Magnetic moments of Sc2MnNiO6 (P21/c)

The starting structure is Materials Project mp-1105225.

Method
VASP relaxed the atoms and the lattice in PBE+U, with PBE PAW potentials (O, Sc_sv, Mn_pv, Ni_pv), a 520 eV cutoff, Gaussian smearing of 0.05 eV, U = 3.9 eV on Mn d, U = 6.2 eV on Ni d and 6×4×3 k-points along the computed cell's own vectors. r2SCAN was run once at that geometry, with no U, from the same starting spins. The spins are collinear and spin–orbit coupling is left out, so no moment has an orbital part. An atom's moment is the part within a sphere round it, so the atoms' moments needn't add up to the cell's. In a test, such moments on V to Ni lay typically 0.2 to 0.4 μB from measured ordered moments. In a test, a search of spin orders like the one below ended with antiparallel spins for three in four known antiferromagnets, and with parallel ones for seven in eight ferromagnets.

Computing times, on virtual CPUs of a shared Intel Xeon server
Method | k-points | Work | Runs | Total CPU time
PBE+U (VASP) | 6×4×3 | 1 cell of 20 atoms, relaxed | 8 | 5.7 h
r2SCAN (VASP) | 6×4×3 | 1 cell of 20 atoms, fixed geometry | 1 | 62 min
A total includes any relaxation, mostly from another method's geometry, and further runs for band edges, spin states, other properties or references, whose cells and meshes can differ.

The PBE+U formation energy is against the pure elements, each relaxed by the same method but with no U on Mn or Ni. It includes the fitted corrections of Wang et al. (2021) that the Materials Project uses: −0.687 eV for each O, −1.668 eV for each Mn and −2.541 eV for each Ni. In a test on known compounds, such values lay typically 0.05 eV per atom from measured enthalpies, and over 0.18 in one case of ten. It doesn't show whether the crystal is stable against other compounds.

Results
Property | Method and value
Net spin moment of the 20-atom cell | PBE+U gives 10.00 μB, r2SCAN gives 10.00 μB
Formation energy | PBE+U gives −2.769 eV/atom
Volume | PBE+U gives 10.20 Å³ per atom

In PBE+U the state given has parallel spins, and a gap at the computed k-points. Its spins started with sizes of 5 μB on Mn and 1 μB on Ni. The crystal was first relaxed from a start with parallel spins, and two other patterns of signs were then tried at that geometry. The first state is the one given. The nearest other had antiparallel spins that cancel, and lay 7 meV per atom of Mn or Ni above it. So small a difference leaves the true order open. The relaxation kept the symmetry of the atoms and their starting spins. Any distortions of under 0.02 Å were then averaged out.

Structure
The crystal is monoclinic, P21/c (No. 14), with a = 5.047 Å, b = 5.381 Å, c = 8.988 Å, β = 123.3°. These and the sites are of the conventional cell, and the computed one has 20 atoms.

Element | Site | Position | Spin moment in PBE+U (μB) | Spin moment in r2SCAN (μB)
O | 4e | 0.5973, 0.0622, 0.2383 | 0.00 | 0.04
O | 4e | 0.8698, 0.1845, 0.0655 | 0.01 | 0.06
O | 4e | 0.2430, 0.2029, 0.4214 | 0.01 | 0.05
Sc | 4e | 0.2167, 0.9274, 0.2451 | 0.02 | 0.02
Mn | 2b | 1/2, 0, 0 | 3.13 | 2.95
Ni | 2c | 0, 0, 1/2 | 1.75 | 1.62